Relaxed structures: K3Nb2BiO9

In K3Nb2BiO9, every K atom was replaced by Li, Na or Cs. Each began in the structure of K3Nb2BiO9, and the atoms and the lattice relaxed within its symmetry.

K3Nb2BiO9 (P-3m1), relaxed in PBEsol (our DFT code):
{"group": "P-3m1", "cell": {"a": 5.716, "c": 7.008}, "sites": [["Bi", "1b", 0, 0, 0.5], ["K", "1a", 0, 0, 0], ["K", "2d", "1/3", "2/3", 0.3332], ["Nb", "2d", "1/3", "2/3", 0.8387], ["O", "3e", 0, 0.5, 0], ["O", "6i", 0.1713, 0.3427, 0.6749]]}

K3Nb2BiO9 (P-3m1), relaxed in vdW-DF3-opt1 (Quantum ESPRESSO):
{"group": "P-3m1", "cell": {"a": 5.726, "c": 7.021}, "sites": [["Bi", "1b", 0, 0, 0.5], ["K", "1a", 0, 0, 0], ["K", "2d", "1/3", "2/3", 0.3337], ["Nb", "2d", "1/3", "2/3", 0.839], ["O", "3e", 0, 0.5, 0], ["O", "6i", 0.1714, 0.3428, 0.675]]}

K3Nb2BiO9 (P-3m1), relaxed in optB88-vdW (SIESTA):
{"group": "P-3m1", "cell": {"a": 5.789, "c": 7.104}, "sites": [["Bi", "1b", 0, 0, 0.5], ["K", "1a", 0, 0, 0], ["K", "2d", "1/3", "2/3", 0.3362], ["Nb", "2d", "1/3", "2/3", 0.8414], ["O", "3e", 0, 0.5, 0], ["O", "6i", 0.1726, 0.3453, 0.6778]]}

Li3Nb2BiO9 (P-3m1), unstable to distortion according to a learned potential, relaxed in PBEsol (our DFT code):
{"group": "P-3m1", "cell": {"a": 5.556, "c": 7.147}, "sites": [["Bi", "1b", 0, 0, 0.5], ["Li", "1a", 0, 0, 0], ["Li", "2d", "1/3", "2/3", 0.1996], ["Nb", "2d", "1/3", "2/3", 0.8243], ["O", "3e", 0, 0.5, 0], ["O", "6i", 0.1663, 0.3326, 0.6816]]}

Li3Nb2BiO9 (P-3m1), unstable to distortion according to a learned potential, relaxed in r2SCAN (our DFT code):
{"group": "P-3m1", "cell": {"a": 5.566, "c": 7.127}, "sites": [["Bi", "1b", 0, 0, 0.5], ["Li", "1a", 0, 0, 0], ["Li", "2d", "1/3", "2/3", 0.2006], ["Nb", "2d", "1/3", "2/3", 0.8233], ["O", "3e", 0, 0.5, 0], ["O", "6i", 0.1661, 0.3322, 0.6802]]}

Li3Nb2BiO9 (P-3m1), unstable to distortion according to a learned potential, relaxed in vdW-DF3-opt1 (Quantum ESPRESSO):
{"group": "P-3m1", "cell": {"a": 5.571, "c": 7.161}, "sites": [["Bi", "1b", 0, 0, 0.5], ["Li", "1a", 0, 0, 0], ["Li", "2d", "1/3", "2/3", 0.2028], ["Nb", "2d", "1/3", "2/3", 0.8251], ["O", "3e", 0, 0.5, 0], ["O", "6i", 0.1661, 0.3323, 0.6821]]}

Li3Nb2BiO9 (P-3m1), unstable to distortion according to a learned potential, relaxed in optB88-vdW (SIESTA):
{"group": "P-3m1", "cell": {"a": 5.616, "c": 7.275}, "sites": [["Bi", "1b", 0, 0, 0.5], ["Li", "1a", 0, 0, 0], ["Li", "2d", "1/3", "2/3", 0.2104], ["Nb", "2d", "1/3", "2/3", 0.829], ["O", "3e", 0, 0.5, 0], ["O", "6i", 0.1663, 0.3327, 0.6869]]}

Na3Nb2BiO9 (P-3m1), unstable to distortion according to a learned potential, relaxed in PBEsol (our DFT code):
{"group": "P-3m1", "cell": {"a": 5.649, "c": 6.952}, "sites": [["Bi", "1b", 0, 0, 0.5], ["Na", "1a", 0, 0, 0], ["Na", "2d", "1/3", "2/3", 0.3201], ["Nb", "2d", "1/3", "2/3", 0.8376], ["O", "3e", 0, 0.5, 0], ["O", "6i", 0.1701, 0.3402, 0.6755]]}

Na3Nb2BiO9 (P-3m1), unstable to distortion according to a learned potential, relaxed in r2SCAN (our DFT code):
{"group": "P-3m1", "cell": {"a": 5.649, "c": 6.944}, "sites": [["Bi", "1b", 0, 0, 0.5], ["Na", "1a", 0, 0, 0], ["Na", "2d", "1/3", "2/3", 0.3217], ["Nb", "2d", "1/3", "2/3", 0.8372], ["O", "3e", 0, 0.5, 0], ["O", "6i", 0.1698, 0.3396, 0.6745]]}

Na3Nb2BiO9 (P-3m1), unstable to distortion according to a learned potential, relaxed in vdW-DF3-opt1 (Quantum ESPRESSO):
{"group": "P-3m1", "cell": {"a": 5.662, "c": 6.965}, "sites": [["Bi", "1b", 0, 0, 0.5], ["Na", "1a", 0, 0, 0], ["Na", "2d", "1/3", "2/3", 0.3224], ["Nb", "2d", "1/3", "2/3", 0.838], ["O", "3e", 0, 0.5, 0], ["O", "6i", 0.1702, 0.3403, 0.6756]]}

Na3Nb2BiO9 (P-3m1), unstable to distortion according to a learned potential, relaxed in optB88-vdW (SIESTA):
{"group": "P-3m1", "cell": {"a": 5.716, "c": 7.071}, "sites": [["Bi", "1b", 0, 0, 0.5], ["Na", "1a", 0, 0, 0], ["Na", "2d", "1/3", "2/3", 0.3153], ["Nb", "2d", "1/3", "2/3", 0.8399], ["O", "3e", 0, 0.5, 0], ["O", "6i", 0.1706, 0.3413, 0.6796]]}

Cs3Nb2BiO9 (P-3m1), unstable to distortion according to a learned potential, relaxed in PBEsol (our DFT code):
{"group": "P-3m1", "cell": {"a": 5.881, "c": 7.203}, "sites": [["Bi", "1b", 0, 0, 0.5], ["Cs", "1a", 0, 0, 0], ["Cs", "2d", "1/3", "2/3", 0.3352], ["Nb", "2d", "1/3", "2/3", 0.8399], ["O", "3e", 0, 0.5, 0], ["O", "6i", 0.1739, 0.3477, 0.677]]}

Cs3Nb2BiO9 (P-3m1), unstable to distortion according to a learned potential, relaxed in r2SCAN (our DFT code):
{"group": "P-3m1", "cell": {"a": 5.908, "c": 7.236}, "sites": [["Bi", "1b", 0, 0, 0.5], ["Cs", "1a", 0, 0, 0], ["Cs", "2d", "1/3", "2/3", 0.3351], ["Nb", "2d", "1/3", "2/3", 0.8394], ["O", "3e", 0, 0.5, 0], ["O", "6i", 0.1735, 0.347, 0.6764]]}

Cs3Nb2BiO9 (P-3m1), unstable to distortion according to a learned potential, relaxed in vdW-DF3-opt1 (Quantum ESPRESSO):
{"group": "P-3m1", "cell": {"a": 5.901, "c": 7.227}, "sites": [["Bi", "1b", 0, 0, 0.5], ["Cs", "1a", 0, 0, 0], ["Cs", "2d", "1/3", "2/3", 0.3355], ["Nb", "2d", "1/3", "2/3", 0.8403], ["O", "3e", 0, 0.5, 0], ["O", "6i", 0.1741, 0.3482, 0.6774]]}

Cs3Nb2BiO9 (P-3m1), unstable to distortion according to a learned potential, relaxed in optB88-vdW (SIESTA):
{"group": "P-3m1", "cell": {"a": 6.092, "c": 7.489}, "sites": [["Bi", "1b", 0, 0, 0.5], ["Cs", "1a", 0, 0, 0], ["Cs", "2d", "1/3", "2/3", 0.3366], ["Nb", "2d", "1/3", "2/3", 0.8383], ["O", "3e", 0, 0.5, 0], ["O", "6i", 0.1804, 0.3609, 0.692]]}
